Relaxed structures: Fe2Co3PdNi2

Shear strain was applied to Fe2Co3PdNi2 between [001] and [010]. The strain is the decrease of the right angle between them, in hundredths of a radian. Indices refer to the conventional cell of the ordered crystal (Pmm2). On the tetragonal axes of the simpler crystal in which Ni and Pd aren't told apart, [001] is of the type <001> and [010] is of the type <100>. Only the atoms relaxed in the strained cells.

Fe2Co3PdNi2 (Pmm2), +1.2% shear strain between [001] and [010], spin-polarized, relaxed in PBE (VASP):
{"group": "Pm", "cell": {"a": 3.644, "b": 3.616, "c": 7.11, "beta": 90.69}, "sites": [["Co", "1a", 0.4998, 0, 0.7481], ["Co", "1b", 0.0002, 0.5, 0.2531], ["Co", "1b", 0.4983, 0.5, 0.5105], ["Fe", "1a", 0, 0, 0.9883], ["Fe", "1a", 0.9999, 0, 0.5101], ["Ni", "1b", 0.5016, 0.5, 0.9904], ["Ni", "1b", 0.9997, 0.5, 0.7514], ["Pd", "1a", 0.5003, 0, 0.2482]]}

Fe2Co3PdNi2 (Pmm2), +2.4% shear strain between [001] and [010], spin-polarized, relaxed in PBE (VASP):
{"group": "Pm", "cell": {"a": 3.645, "b": 3.616, "c": 7.11, "beta": 91.38}, "sites": [["Co", "1a", 0.4996, 0, 0.7481], ["Co", "1b", 0.0005, 0.5, 0.2532], ["Co", "1b", 0.4964, 0.5, 0.5105], ["Fe", "1a", 0.0002, 0, 0.9882], ["Fe", "1a", 0.9998, 0, 0.5101], ["Ni", "1b", 0.5033, 0.5, 0.9903], ["Ni", "1b", 0.9994, 0.5, 0.7514], ["Pd", "1a", 0.5007, 0, 0.2481]]}

Fe2Co3PdNi2 (Pmm2), +3.6% shear strain between [001] and [010], spin-polarized, relaxed in PBE (VASP):
{"group": "Pm", "cell": {"a": 3.645, "b": 3.616, "c": 7.111, "beta": 92.06}, "sites": [["Co", "1a", 0.4994, 0, 0.7481], ["Co", "1b", 0.0008, 0.5, 0.2533], ["Co", "1b", 0.4946, 0.5, 0.5106], ["Fe", "1a", 0.0003, 0, 0.9881], ["Fe", "1a", 0.9996, 0, 0.5103], ["Ni", "1b", 0.5051, 0.5, 0.9902], ["Ni", "1b", 0.9991, 0.5, 0.7514], ["Pd", "1a", 0.5011, 0, 0.248]]}
